Relaxed structures: HfNb3V2N6

In HfNb3V2N6, every V atom was replaced by Ti, Mo or Ru. Each began in the structure of HfNb3V2N6, and the atoms and the lattice relaxed within its symmetry.

HfNb3V2N6 (P3m1), relaxed in BEEF-vdW (VASP):
{"group": "P3m1", "cell": {"a": 2.953, "c": 16.32}, "sites": [["Hf", "1b", "1/3", "2/3", 0.4109], ["N", "1a", 0, 0, 0.1685], ["N", "1a", 0, 0, 0.323], ["N", "1a", 0, 0, 0.5], ["N", "1a", 0, 0, 0.6697], ["N", "1a", 0, 0, 0.8414], ["N", "1a", 0, 0, 0.9972], ["Nb", "1b", "1/3", "2/3", 0.083], ["Nb", "1b", "1/3", "2/3", 0.7561], ["Nb", "1c", "2/3", "1/3", 0.5835], ["V", "1c", "2/3", "1/3", 0.2471], ["V", "1c", "2/3", "1/3", 0.9196]]}

HfNb3V2N6 (P3m1), relaxed in LDA (VASP):
{"group": "P3m1", "cell": {"a": 2.917, "c": 16.077}, "sites": [["Hf", "1b", "1/3", "2/3", 0.41], ["N", "1a", 0, 0, 0.1699], ["N", "1a", 0, 0, 0.3225], ["N", "1a", 0, 0, 0.4982], ["N", "1a", 0, 0, 0.6697], ["N", "1a", 0, 0, 0.8431], ["N", "1a", 0, 0, 0.9966], ["Nb", "1b", "1/3", "2/3", 0.0834], ["Nb", "1b", "1/3", "2/3", 0.7566], ["Nb", "1c", "2/3", "1/3", 0.5827], ["V", "1c", "2/3", "1/3", 0.2473], ["V", "1c", "2/3", "1/3", 0.92]]}

HfNb3V2N6 (P3m1), relaxed in r2SCAN+SOC (our DFT code):
{"group": "P3m1", "cell": {"a": 2.936, "c": 16.273}, "sites": [["Hf", "1b", "1/3", "2/3", 0.4107], ["N", "1a", 0, 0, 0.169], ["N", "1a", 0, 0, 0.3226], ["N", "1a", 0, 0, 0.4998], ["N", "1a", 0, 0, 0.6697], ["N", "1a", 0, 0, 0.8418], ["N", "1a", 0, 0, 0.9971], ["Nb", "1b", "1/3", "2/3", 0.0831], ["Nb", "1b", "1/3", "2/3", 0.7562], ["Nb", "1c", "2/3", "1/3", 0.5834], ["V", "1c", "2/3", "1/3", 0.2472], ["V", "1c", "2/3", "1/3", 0.9196]]}

HfNb3Ti2N6 (P3m1), relaxed in PBEsol (our DFT code):
{"group": "P3m1", "cell": {"a": 2.973, "c": 16.047}, "sites": [["Hf", "1b", "1/3", "2/3", 0.4101], ["N", "1a", 0, 0, 0.1666], ["N", "1a", 0, 0, 0.3258], ["N", "1a", 0, 0, 0.5002], ["N", "1a", 0, 0, 0.6693], ["N", "1a", 0, 0, 0.8383], ["N", "1a", 0, 0, 0.9995], ["Nb", "1b", "1/3", "2/3", 0.0828], ["Nb", "1b", "1/3", "2/3", 0.7557], ["Nb", "1c", "2/3", "1/3", 0.5834], ["Ti", "1c", "2/3", "1/3", 0.249], ["Ti", "1c", "2/3", "1/3", 0.9193]]}

HfNb3Ti2N6 (P3m1), relaxed in r2SCAN+SOC (our DFT code):
{"group": "P3m1", "cell": {"a": 2.988, "c": 16.2}, "sites": [["Hf", "1b", "1/3", "2/3", 0.4097], ["N", "1a", 0, 0, 0.1672], ["N", "1a", 0, 0, 0.3262], ["N", "1a", 0, 0, 0.4993], ["N", "1a", 0, 0, 0.6689], ["N", "1a", 0, 0, 0.8384], ["N", "1a", 0, 0, 0.9996], ["Nb", "1b", "1/3", "2/3", 0.0832], ["Nb", "1b", "1/3", "2/3", 0.7555], ["Nb", "1c", "2/3", "1/3", 0.5829], ["Ti", "1c", "2/3", "1/3", 0.2495], ["Ti", "1c", "2/3", "1/3", 0.9195]]}

HfNb3Ti2N6 (P3m1), relaxed in HSE06 (our DFT code):
{"group": "P3m1", "cell": {"a": 2.974, "c": 16.089}, "sites": [["Hf", "1b", "1/3", "2/3", 0.4096], ["N", "1a", 0, 0, 0.1675], ["N", "1a", 0, 0, 0.3257], ["N", "1a", 0, 0, 0.4994], ["N", "1a", 0, 0, 0.6689], ["N", "1a", 0, 0, 0.8382], ["N", "1a", 0, 0, 0.9998], ["Nb", "1b", "1/3", "2/3", 0.0831], ["Nb", "1b", "1/3", "2/3", 0.7555], ["Nb", "1c", "2/3", "1/3", 0.5832], ["Ti", "1c", "2/3", "1/3", 0.2496], ["Ti", "1c", "2/3", "1/3", 0.9195]]}

HfNb3Mo2N6 (P3m1), relaxed in r2SCAN (our DFT code):
{"group": "P3m1", "cell": {"a": 2.969, "c": 16.648}, "sites": [["Hf", "1b", "1/3", "2/3", 0.4161], ["Mo", "1c", "2/3", "1/3", 0.2489], ["Mo", "1c", "2/3", "1/3", 0.9173], ["N", "1a", 0, 0, 0.1657], ["N", "1a", 0, 0, 0.3258], ["N", "1a", 0, 0, 0.503], ["N", "1a", 0, 0, 0.669], ["N", "1a", 0, 0, 0.8371], ["N", "1a", 0, 0, 0.9983], ["Nb", "1b", "1/3", "2/3", 0.0825], ["Nb", "1b", "1/3", "2/3", 0.752], ["Nb", "1c", "2/3", "1/3", 0.5843]]}

HfNb3Mo2N6 (P3m1), relaxed in PBEsol (our DFT code):
{"group": "P3m1", "cell": {"a": 2.959, "c": 16.421}, "sites": [["Hf", "1b", "1/3", "2/3", 0.416], ["Mo", "1c", "2/3", "1/3", 0.2488], ["Mo", "1c", "2/3", "1/3", 0.9175], ["N", "1a", 0, 0, 0.1655], ["N", "1a", 0, 0, 0.3259], ["N", "1a", 0, 0, 0.503], ["N", "1a", 0, 0, 0.6692], ["N", "1a", 0, 0, 0.8368], ["N", "1a", 0, 0, 0.9983], ["Nb", "1b", "1/3", "2/3", 0.0823], ["Nb", "1b", "1/3", "2/3", 0.7522], ["Nb", "1c", "2/3", "1/3", 0.5844]]}

HfNb3Mo2N6 (P3m1), relaxed in BEEF-vdW (VASP):
{"group": "P3m1", "cell": {"a": 2.988, "c": 16.664}, "sites": [["Hf", "1b", "1/3", "2/3", 0.4162], ["Mo", "1c", "2/3", "1/3", 0.249], ["Mo", "1c", "2/3", "1/3", 0.9173], ["N", "1a", 0, 0, 0.1654], ["N", "1a", 0, 0, 0.3267], ["N", "1a", 0, 0, 0.5028], ["N", "1a", 0, 0, 0.6689], ["N", "1a", 0, 0, 0.8365], ["N", "1a", 0, 0, 0.9986], ["Nb", "1b", "1/3", "2/3", 0.0825], ["Nb", "1b", "1/3", "2/3", 0.7519], ["Nb", "1c", "2/3", "1/3", 0.5842]]}

HfNb3Mo2N6 (P3m1), relaxed in LDA (VASP):
{"group": "P3m1", "cell": {"a": 2.953, "c": 16.387}, "sites": [["Hf", "1b", "1/3", "2/3", 0.4152], ["Mo", "1c", "2/3", "1/3", 0.2496], ["Mo", "1c", "2/3", "1/3", 0.9178], ["N", "1a", 0, 0, 0.1673], ["N", "1a", 0, 0, 0.3265], ["N", "1a", 0, 0, 0.5008], ["N", "1a", 0, 0, 0.6686], ["N", "1a", 0, 0, 0.838], ["N", "1a", 0, 0, 0.9979], ["Nb", "1b", "1/3", "2/3", 0.083], ["Nb", "1b", "1/3", "2/3", 0.7522], ["Nb", "1c", "2/3", "1/3", 0.5832]]}

HfNb3Mo2N6 (P3m1), relaxed in r2SCAN+SOC (our DFT code):
{"group": "P3m1", "cell": {"a": 2.968, "c": 16.647}, "sites": [["Hf", "1b", "1/3", "2/3", 0.4161], ["Mo", "1c", "2/3", "1/3", 0.2489], ["Mo", "1c", "2/3", "1/3", 0.9173], ["N", "1a", 0, 0, 0.1658], ["N", "1a", 0, 0, 0.3259], ["N", "1a", 0, 0, 0.5029], ["N", "1a", 0, 0, 0.669], ["N", "1a", 0, 0, 0.8371], ["N", "1a", 0, 0, 0.9983], ["Nb", "1b", "1/3", "2/3", 0.0825], ["Nb", "1b", "1/3", "2/3", 0.7519], ["Nb", "1c", "2/3", "1/3", 0.5842]]}

HfNb3Mo2N6 (P3m1), relaxed in HSE06 (our DFT code):
{"group": "P3m1", "cell": {"a": 2.951, "c": 16.53}, "sites": [["Hf", "1b", "1/3", "2/3", 0.4158], ["Mo", "1c", "2/3", "1/3", 0.2485], ["Mo", "1c", "2/3", "1/3", 0.9174], ["N", "1a", 0, 0, 0.1654], ["N", "1a", 0, 0, 0.3246], ["N", "1a", 0, 0, 0.5037], ["N", "1a", 0, 0, 0.6694], ["N", "1a", 0, 0, 0.8377], ["N", "1a", 0, 0, 0.9983], ["Nb", "1b", "1/3", "2/3", 0.0824], ["Nb", "1b", "1/3", "2/3", 0.7523], ["Nb", "1c", "2/3", "1/3", 0.5847]]}

HfNb3Ru2N6 (P3m1), unstable to distortion according to a learned potential, relaxed in PBEsol (our DFT code):
{"group": "P3m1", "cell": {"a": 3.023, "c": 16.069}, "sites": [["Hf", "1b", "1/3", "2/3", 0.4134], ["N", "1a", 0, 0, 0.1549], ["N", "1a", 0, 0, 0.3242], ["N", "1a", 0, 0, 0.5018], ["N", "1a", 0, 0, 0.6681], ["N", "1a", 0, 0, 0.829], ["N", "1a", 0, 0, 0.9947], ["Nb", "1b", "1/3", "2/3", 0.0818], ["Nb", "1b", "1/3", "2/3", 0.7547], ["Nb", "1c", "2/3", "1/3", 0.5839], ["Ru", "1c", "2/3", "1/3", 0.2633], ["Ru", "1c", "2/3", "1/3", 0.9302]]}

HfNb3Ru2N6 (P3m1), unstable to distortion according to a learned potential, relaxed in r2SCAN+SOC (our DFT code):
{"group": "P3m1", "cell": {"a": 3.039, "c": 16.327}, "sites": [["Hf", "1b", "1/3", "2/3", 0.4138], ["N", "1a", 0, 0, 0.1547], ["N", "1a", 0, 0, 0.3259], ["N", "1a", 0, 0, 0.5013], ["N", "1a", 0, 0, 0.6663], ["N", "1a", 0, 0, 0.826], ["N", "1a", 0, 0, 0.9943], ["Nb", "1b", "1/3", "2/3", 0.0837], ["Nb", "1b", "1/3", "2/3", 0.7538], ["Nb", "1c", "2/3", "1/3", 0.5833], ["Ru", "1c", "2/3", "1/3", 0.2655], ["Ru", "1c", "2/3", "1/3", 0.9315]]}

HfNb3Ru2N6 (P3m1), unstable to distortion according to a learned potential, relaxed in HSE06 (our DFT code):
{"group": "P3m1", "cell": {"a": 3.029, "c": 16.214}, "sites": [["Hf", "1b", "1/3", "2/3", 0.413], ["N", "1a", 0, 0, 0.1554], ["N", "1a", 0, 0, 0.3258], ["N", "1a", 0, 0, 0.5016], ["N", "1a", 0, 0, 0.6654], ["N", "1a", 0, 0, 0.824], ["N", "1a", 0, 0, 0.9949], ["Nb", "1b", "1/3", "2/3", 0.0842], ["Nb", "1b", "1/3", "2/3", 0.7537], ["Nb", "1c", "2/3", "1/3", 0.5831], ["Ru", "1c", "2/3", "1/3", 0.2657], ["Ru", "1c", "2/3", "1/3", 0.9331]]}

HfNb3Ti2N6 (P3m1), held on the lattice of HfNb3V2N6, relaxed in r2SCAN (our DFT code):
{"group": "P3m1", "cell": {"a": 2.936, "c": 16.277}, "sites": [["Hf", "1b", "1/3", "2/3", 0.4099], ["N", "1a", 0, 0, 0.1672], ["N", "1a", 0, 0, 0.3254], ["N", "1a", 0, 0, 0.4996], ["N", "1a", 0, 0, 0.6693], ["N", "1a", 0, 0, 0.8389], ["N", "1a", 0, 0, 0.9992], ["Nb", "1b", "1/3", "2/3", 0.083], ["Nb", "1b", "1/3", "2/3", 0.7557], ["Nb", "1c", "2/3", "1/3", 0.5831], ["Ti", "1c", "2/3", "1/3", 0.2491], ["Ti", "1c", "2/3", "1/3", 0.9195]]}

HfNb3Ti2N6 (P3m1), held on the lattice of HfNb3V2N6, relaxed in PBEsol (our DFT code):
{"group": "P3m1", "cell": {"a": 2.923, "c": 16.099}, "sites": [["Hf", "1b", "1/3", "2/3", 0.4102], ["N", "1a", 0, 0, 0.1667], ["N", "1a", 0, 0, 0.3252], ["N", "1a", 0, 0, 0.5003], ["N", "1a", 0, 0, 0.6696], ["N", "1a", 0, 0, 0.8388], ["N", "1a", 0, 0, 0.9992], ["Nb", "1b", "1/3", "2/3", 0.0827], ["Nb", "1b", "1/3", "2/3", 0.7558], ["Nb", "1c", "2/3", "1/3", 0.5835], ["Ti", "1c", "2/3", "1/3", 0.2486], ["Ti", "1c", "2/3", "1/3", 0.9194]]}

HfNb3Ti2N6 (P3m1), held on the lattice of HfNb3V2N6, relaxed in r2SCAN+SOC (our DFT code):
{"group": "P3m1", "cell": {"a": 2.936, "c": 16.274}, "sites": [["Hf", "1b", "1/3", "2/3", 0.4099], ["N", "1a", 0, 0, 0.1672], ["N", "1a", 0, 0, 0.3255], ["N", "1a", 0, 0, 0.4995], ["N", "1a", 0, 0, 0.6693], ["N", "1a", 0, 0, 0.8388], ["N", "1a", 0, 0, 0.9993], ["Nb", "1b", "1/3", "2/3", 0.083], ["Nb", "1b", "1/3", "2/3", 0.7557], ["Nb", "1c", "2/3", "1/3", 0.5831], ["Ti", "1c", "2/3", "1/3", 0.2491], ["Ti", "1c", "2/3", "1/3", 0.9195]]}

HfNb3Ti2N6 (P3m1), held on the lattice of HfNb3V2N6, relaxed in HSE06 (our DFT code):
{"group": "P3m1", "cell": {"a": 2.918, "c": 16.179}, "sites": [["Hf", "1b", "1/3", "2/3", 0.4097], ["N", "1a", 0, 0, 0.1674], ["N", "1a", 0, 0, 0.325], ["N", "1a", 0, 0, 0.4997], ["N", "1a", 0, 0, 0.6694], ["N", "1a", 0, 0, 0.8388], ["N", "1a", 0, 0, 0.9993], ["Nb", "1b", "1/3", "2/3", 0.0829], ["Nb", "1b", "1/3", "2/3", 0.7557], ["Nb", "1c", "2/3", "1/3", 0.5833], ["Ti", "1c", "2/3", "1/3", 0.2493], ["Ti", "1c", "2/3", "1/3", 0.9195]]}
